Relaxed structures: In2GaAlSe6

Films of In2GaAlSe6 were cut with (010) or (110) faces. Each has the bulk's composition, and bare surfaces. Indices refer to the conventional cell of the ordered crystal (C2/c). The in-plane lattice was held at the bulk's, and all atoms relaxed.

In2GaAlSe6 (C2/c), relaxed in PBEsol:
{"group": "C2/c", "cell": {"a": 11.903, "b": 16.371, "c": 6.067, "beta": 119.78}, "sites": [["Al", "4e", 0, 0.3271, 0.25], ["Ga", "4e", 0, 0.3204, 0.75], ["In", "8f", 0.1243, 0.0845, 0.5748], ["Se", "8f", 0.1128, 0.4146, 0.1049], ["Se", "8f", 0.1346, 0.0792, 0.1379], ["Se", "8f", 0.1414, 0.252, 0.6315]]}

In2GaAlSe6 (C2/c), relaxed in r2SCAN:
{"group": "C2/c", "cell": {"a": 12.081, "b": 16.507, "c": 6.174, "beta": 120.33}, "sites": [["Al", "4e", 0, 0.3255, 0.25], ["Ga", "4e", 0, 0.3197, 0.75], ["In", "8f", 0.1261, 0.084, 0.5729], ["Se", "8f", 0.1116, 0.411, 0.1068], ["Se", "8f", 0.1324, 0.0779, 0.1426], ["Se", "8f", 0.1361, 0.251, 0.6287]]}

In2GaAlSe6 (C2/c), relaxed in r2SCAN+rVV10:
{"group": "C2/c", "cell": {"a": 11.983, "b": 16.349, "c": 6.065, "beta": 119.85}, "sites": [["Al", "4e", 0, 0.3277, 0.25], ["Ga", "4e", 0, 0.3214, 0.75], ["In", "8f", 0.1254, 0.0845, 0.5774], ["Se", "8f", 0.1131, 0.4144, 0.1071], ["Se", "8f", 0.1324, 0.0795, 0.1363], ["Se", "8f", 0.1386, 0.2524, 0.6304]]}

The (010) surface of In2GaAlSe6 (C2/c), 8.2 Å film, relaxed in HSE06:
20
Lattice="10.4123 0.0542 0 -0.0609 6.2558 0 0 0 18.5937" pbc="T T F"
Se 1.046 0.048 6.4
Se 6.479 0.078 6.442
Se 3.903 3.104 6.442
Se 9.336 3.134 6.4
In 1.315 3.787 6.949
In 9.006 5.651 6.949
Al 5.16 4.719 7.738
Ga 5.191 1.591 7.957
Se 6.63 3.25 8.933
Se 3.691 6.188 8.933
Se 1.423 3.223 9.661
Se 8.897 6.215 9.661
Ga -0.015 1.564 10.637
Al -0.046 4.692 10.855
In 6.521 3.814 11.645
In 3.799 5.624 11.645
Se 1.273 0.051 12.151
Se 6.252 0.075 12.193
Se 4.13 3.107 12.193
Se 9.109 3.131 12.151

The (010) surface of In2GaAlSe6 (C2/c), 8.2 Å film, relaxed in PBEsol:
20
Lattice="10.3319 0.0002 0 -0.0916 6.0668 0 0 0 18.5937" pbc="T T F"
Se 1.084 0.088 6.427
Se 6.434 0.072 6.402
Se 9.202 2.945 6.427
Se 3.852 2.962 6.402
In 1.274 3.612 6.975
In 8.92 5.489 6.975
Al 5.097 4.55 7.739
Ga 5.143 1.517 7.953
Se 6.63 3.129 8.931
Se 3.565 5.971 8.931
Se 1.464 3.129 9.663
Se 8.731 5.972 9.663
Ga -0.023 1.517 10.641
Al -0.069 4.55 10.855
In 6.44 3.612 11.619
In 3.754 5.489 11.619
Se 1.268 0.072 12.191
Se 6.25 0.088 12.167
Se 4.036 2.945 12.167
Se 9.018 2.962 12.191

The (010) surface of In2GaAlSe6 (C2/c), 8.2 Å film, relaxed in r2SCAN:
20
Lattice="10.4291 0.0409 0 -0.0686 6.1743 0 0 0 18.5937" pbc="T T F"
Se 1.077 0.057 6.388
Se 6.489 0.075 6.427
Se 3.906 3.053 6.427
Se 9.318 3.071 6.388
In 1.299 3.695 6.941
In 9.027 5.608 6.941
Al 5.163 4.651 7.742
Ga 5.197 1.564 7.945
Se 6.645 3.195 8.944
Se 3.681 6.107 8.944
Se 1.431 3.175 9.65
Se 8.896 6.127 9.65
Ga -0.017 1.544 10.649
Al -0.051 4.631 10.851
In 6.514 3.715 11.653
In 3.812 5.587 11.653
Se 1.274 0.055 12.166
Se 6.292 0.077 12.205
Se 4.103 3.051 12.205
Se 9.121 3.074 12.166

The (010) surface of In2GaAlSe6 (C2/c), 8.2 Å film, relaxed in r2SCAN+rVV10:
20
Lattice="10.3912 0.0282 0 -0.0755 6.0652 0 0 0 18.5937" pbc="T T F"
Se 1.099 0.068 6.396
Se 6.466 0.076 6.414
Se 3.887 2.985 6.414
Se 9.254 2.993 6.396
In 1.282 3.585 6.946
In 8.996 5.541 6.946
Al 5.139 4.563 7.746
Ga 5.177 1.53 7.946
Se 6.639 3.132 8.952
Se 3.639 5.994 8.952
Se 1.444 3.118 9.641
Se 8.834 6.008 9.641
Ga -0.019 1.516 10.648
Al -0.057 4.549 10.848
In 6.477 3.599 11.648
In 3.801 5.526 11.648
Se 1.271 0.062 12.18
Se 6.295 0.082 12.198
Se 4.059 2.979 12.198
Se 9.083 2.999 12.18

The (110) surface of In2GaAlSe6 (C2/c), 8.7 Å film, relaxed in HSE06:
20
Lattice="6.256 -0.018 0 -3.0763 9.765 0 0 0 21.0399" pbc="T T F"
Se 0.257 1.26 6.548
Se 0.474 5.384 6.803
In 2.59 1.428 7.42
Se 0.324 8.857 7.639
In 2.745 9.267 8.287
Ga -1.1 5.329 8.512
Se 3.51 3.433 8.723
Al 1.859 5.18 8.686
Se 3.47 6.893 9.242
Se 0.285 4.701 10.441
Se -0.14 0.855 10.599
Se -0.146 8.409 11.798
Se 2.891 2.105 12.317
Al 4.542 0.357 12.354
Ga 1.245 0.227 12.528
In 0.579 6.036 12.753
Se 3 6.446 13.401
In 3.81 4.109 13.62
Se 5.927 0.153 14.237
Se -0.112 4.295 14.492

The (110) surface of In2GaAlSe6 (C2/c), 8.7 Å film, relaxed in PBEsol:
20
Lattice="6.0675 -0.0001 0 -2.9558 9.6792 0 0 0 21.0399" pbc="T T F"
Se 0.1 1.254 6.507
Se 0.491 5.363 6.904
In 2.444 1.414 7.394
Se 0.208 8.704 7.576
In 2.632 9.133 8.241
Ga -1.075 5.266 8.618
Se 3.45 3.311 8.819
Al 1.818 5.081 8.828
Se 3.358 6.859 9.411
Se -0.087 0.928 10.455
Se 0.244 4.584 10.585
Se -0.09 8.332 11.629
Al 4.405 0.431 12.212
Se 2.774 2.201 12.221
Ga 1.231 0.246 12.422
In 0.636 6.058 12.799
Se 3.06 6.487 13.464
In 3.779 4.098 13.646
Se 5.732 0.149 14.136
Se 0.056 4.258 14.533

The (110) surface of In2GaAlSe6 (C2/c), 8.7 Å film, relaxed in r2SCAN:
20
Lattice="6.1746 -0.0132 0 -3.0289 9.7682 0 0 0 21.0399" pbc="T T F"
Se 0.148 1.241 6.497
Se 0.439 5.356 6.847
In 2.476 1.433 7.4
Se 0.218 8.849 7.68
In 2.665 9.244 8.262
Ga -1.125 5.313 8.559
Al 1.803 5.14 8.744
Se 3.446 3.385 8.753
Se 3.38 6.89 9.289
Se -0.086 0.88 10.53
Se 0.232 4.678 10.51
Se -0.088 8.424 11.75
Al 4.519 0.405 12.296
Se 2.875 2.16 12.287
Ga 1.272 0.245 12.481
In 0.627 6.07 12.778
Se 3.075 6.465 13.36
In 3.845 4.112 13.64
Se 5.883 0.189 14.193
Se -0.002 4.317 14.543

The (110) surface of In2GaAlSe6 (C2/c), 8.7 Å film, relaxed in r2SCAN+rVV10:
20
Lattice="6.0657 -0.0086 0 -2.9684 9.6913 0 0 0 21.0399" pbc="T T F"
Se 0.035 1.192 6.438
Se 0.404 5.274 6.918
In 2.349 1.421 7.373
Se 0.108 8.749 7.704
In 2.567 9.133 8.239
Ga -1.155 5.255 8.629
Se 3.367 3.287 8.802
Al 1.733 5.042 8.835
Se 3.262 6.831 9.38
Se -0.017 0.912 10.434
Se 0.166 4.604 10.606
Se -0.017 8.368 11.66
Al 4.481 0.465 12.205
Se 2.847 2.221 12.238
Ga 1.303 0.261 12.411
In 0.679 6.066 12.801
Se 3.137 6.45 13.335
In 3.865 4.086 13.667
Se 5.81 0.233 14.122
Se 0.113 4.324 14.602
